Relaxed structures: NbPd14Zn

One point defect at a time was put into NbPd14Zn: Pd vacancy (site 3 of 5); Pd vacancy (site 4 of 5). The perfect cell has 32 atoms. Its lattice was held, and the atoms relaxed.

NbPd14Zn (P4/mmm), relaxed in r2SCAN:
{"group": "P4/mmm", "cell": {"a": 5.55, "c": 7.759}, "sites": [["Nb", "1a", 0, 0, 0], ["Pd", "1b", 0, 0, 0.5], ["Pd", "1d", 0.5, 0.5, 0.5], ["Pd", "2e", 0, 0.5, 0.5], ["Pd", "2f", 0, 0.5, 0], ["Pd", "8r", 0.249, 0.249, 0.2434], ["Zn", "1c", 0.5, 0.5, 0]]}

NbPd14Zn (P4/mmm), relaxed in PBEsol:
{"group": "P4/mmm", "cell": {"a": 5.5, "c": 7.719}, "sites": [["Nb", "1a", 0, 0, 0], ["Pd", "1b", 0, 0, 0.5], ["Pd", "1d", 0.5, 0.5, 0.5], ["Pd", "2e", 0, 0.5, 0.5], ["Pd", "2f", 0, 0.5, 0], ["Pd", "8r", 0.2493, 0.2493, 0.2447], ["Zn", "1c", 0.5, 0.5, 0]]}

NbPd14Zn (P4/mmm), relaxed in r2SCAN+D3(BJ)-ATM:
{"group": "P4/mmm", "cell": {"a": 5.535, "c": 7.738}, "sites": [["Nb", "1a", 0, 0, 0], ["Pd", "1b", 0, 0, 0.5], ["Pd", "1d", 0.5, 0.5, 0.5], ["Pd", "2e", 0, 0.5, 0.5], ["Pd", "2f", 0, 0.5, 0], ["Pd", "8r", 0.2492, 0.2492, 0.2436], ["Zn", "1c", 0.5, 0.5, 0]]}

A neutral Pd vacancy (site 3 of 5) in NbPd14Zn (P4/mmm), 32-atom cell, relaxed in r2SCAN:
{"group": "Fmmm", "cell": {"a": 11.101, "b": 11.101, "c": 15.518}, "sites": [["Nb", "8d", 0.25, 0, 0.25], ["Pd", "4b", 0, 0, 0.5], ["Pd", "8e", 0.25, 0.25, 0], ["Pd", "8f", 0.25, 0.25, 0.25], ["Pd", "8g", 0.2456, 0, 0], ["Pd", "8h", 0, 0.2488, 0], ["Pd", "8i", 0, 0, 0.2493], ["Pd", "32p", 0.1244, 0.1239, 0.1268], ["Pd", "32p", 0.1261, 0.1241, 0.3721], ["Zn", "8c", 0, 0.25, 0.25]]}

A neutral Pd vacancy (site 3 of 5) in NbPd14Zn (P4/mmm), 32-atom cell, relaxed in PBEsol:
{"group": "Fmmm", "cell": {"a": 10.999, "b": 10.999, "c": 15.437}, "sites": [["Nb", "8d", 0.25, 0, 0.25], ["Pd", "4b", 0, 0, 0.5], ["Pd", "8e", 0.25, 0.25, 0], ["Pd", "8f", 0.25, 0.25, 0.25], ["Pd", "8g", 0.2455, 0, 0], ["Pd", "8h", 0, 0.2485, 0], ["Pd", "8i", 0, 0, 0.2494], ["Pd", "32p", 0.1242, 0.124, 0.1263], ["Pd", "32p", 0.126, 0.1243, 0.3728], ["Zn", "8c", 0, 0.25, 0.25]]}

A neutral Pd vacancy (site 3 of 5) in NbPd14Zn (P4/mmm), 32-atom cell, relaxed in r2SCAN+D3(BJ)-ATM:
{"group": "Fmmm", "cell": {"a": 11.07, "b": 11.07, "c": 15.476}, "sites": [["Nb", "8d", 0.25, 0, 0.25], ["Pd", "4b", 0, 0, 0.5], ["Pd", "8e", 0.25, 0.25, 0], ["Pd", "8f", 0.25, 0.25, 0.25], ["Pd", "8g", 0.2453, 0, 0], ["Pd", "8h", 0, 0.2484, 0], ["Pd", "8i", 0, 0, 0.2494], ["Pd", "32p", 0.1242, 0.1238, 0.1267], ["Pd", "32p", 0.1261, 0.1242, 0.3722], ["Zn", "8c", 0, 0.25, 0.25]]}

A neutral Pd vacancy (site 4 of 5) in NbPd14Zn (P4/mmm), 32-atom cell, relaxed in r2SCAN:
{"group": "Fmmm", "cell": {"a": 11.101, "b": 11.101, "c": 15.518}, "sites": [["Nb", "8g", 0.247, 0, 0], ["Pd", "4b", 0, 0, 0.5], ["Pd", "8c", 0, 0.25, 0.25], ["Pd", "8d", 0.25, 0, 0.25], ["Pd", "8e", 0.25, 0.25, 0], ["Pd", "8f", 0.25, 0.25, 0.25], ["Pd", "8i", 0, 0, 0.2489], ["Pd", "32p", 0.1222, 0.1217, 0.117], ["Pd", "32p", 0.1264, 0.1251, 0.3779], ["Zn", "8h", 0, 0.249, 0.5]]}

A neutral Pd vacancy (site 4 of 5) in NbPd14Zn (P4/mmm), 32-atom cell, relaxed in PBEsol:
{"group": "Fmmm", "cell": {"a": 10.999, "b": 10.999, "c": 15.437}, "sites": [["Nb", "8g", 0.2467, 0, 0], ["Pd", "4b", 0, 0, 0.5], ["Pd", "8c", 0, 0.25, 0.25], ["Pd", "8d", 0.25, 0, 0.25], ["Pd", "8e", 0.25, 0.25, 0], ["Pd", "8f", 0.25, 0.25, 0.25], ["Pd", "8i", 0, 0, 0.2492], ["Pd", "32p", 0.1224, 0.1222, 0.1184], ["Pd", "32p", 0.1262, 0.1253, 0.3774], ["Zn", "8h", 0, 0.2499, 0]]}

A neutral Pd vacancy (site 4 of 5) in NbPd14Zn (P4/mmm), 32-atom cell, relaxed in r2SCAN+D3(BJ)-ATM:
{"group": "Fmmm", "cell": {"a": 11.07, "b": 11.07, "c": 15.476}, "sites": [["Nb", "8g", 0.2467, 0, 0], ["Pd", "4b", 0, 0, 0.5], ["Pd", "8c", 0, 0.25, 0.25], ["Pd", "8d", 0.25, 0, 0.25], ["Pd", "8e", 0.25, 0.25, 0], ["Pd", "8f", 0.25, 0.25, 0.25], ["Pd", "8i", 0, 0, 0.249], ["Pd", "32p", 0.1221, 0.1218, 0.1171], ["Pd", "32p", 0.1263, 0.1252, 0.3779], ["Zn", "8h", 0, 0.2491, 0.5]]}
